Computed properties of Hf2RuPdP2 (I-42d)

This crystal was derived from Hf2RuPdBi2 (I-42d) by replacing Bi by P.

Method
We optimised the atoms and lattice with plane-wave HSE06 in VASP, keeping the symmetry. We then ran G0W0@r2SCAN (VASP) on the result. For comparison we relaxed it with r2SCAN (VASP) and the machine-learned potential PET-MAD-S 1.6.

Computing times, on virtual CPUs of a shared Intel Xeon server
Method | k-points | One run
HSE06 (VASP) | 3×3×3 | 11 min on 16 CPUs
r2SCAN (VASP) | 5×5×5 | 3.7 min on 2 CPUs
G0W0@r2SCAN (VASP) | 3×3×3 | 27 min on 16 CPUs
evGW0@PBEsol (VASP) | 3×3×3 | 20 min on 16 CPUs
PET-MAD-S 1.6 | n/a | under 1 s on 1 CPU
One run is the wall time to compute the 12-atom cell from scratch, at fixed geometry with those k-points, plus any analysis of its bands, orbitals and charges, which differs between methods. Semilocal runs correct the energies, forces and stresses of HSE06 (VASP) for a coarse k-mesh, and a single run's time leaves them out.

The G0W0@r2SCAN gap is rough, as its basis and k-mesh aren't fully converged. The formation energy's elemental references include orthorhombic P. The HSE06 k-mesh is coarse, which can put its gap about 0.05 eV off.

Structure
Tetragonal, I-42d (No. 122), with a = 5.947 Å, c = 11.785 Å
Ru 4a (0, 0, 0)
Pd 4b (0, 0, 1/2)
Hf 8d (1/4, 0.252, 0.3750)
P 8d (0.236, 1/4, 0.1250)

Properties
Band gap (eV): HSE06 gives 1.43, G0W0@r2SCAN gives 1.06, r2SCAN gives 1.00
Formation energy (eV/atom): HSE06 gives −0.974, r2SCAN gives −0.875, PET-MAD-S 1.6 gives −0.833
Volume per atom (Å³): HSE06 gives 17.37, r2SCAN gives 17.57, PET-MAD-S 1.6 gives 17.81
Bulk modulus (GPa): PET-MAD-S 1.6 gives 175
Harmonic-mean electron mass (m_e): r2SCAN gives 0.452
Harmonic-mean hole mass (m_e): r2SCAN gives 0.33

In HSE06 the gap is direct; the valence edge is mainly Hf d; the conduction edge is mainly P s and Hf s. The self-consistent evGW0@PBEsol in the program VASP gives a band gap of 0.86 eV.

Stability
At 0 K, PET-MAD-S 1.6 finds no imaginary vibration at the zone centre.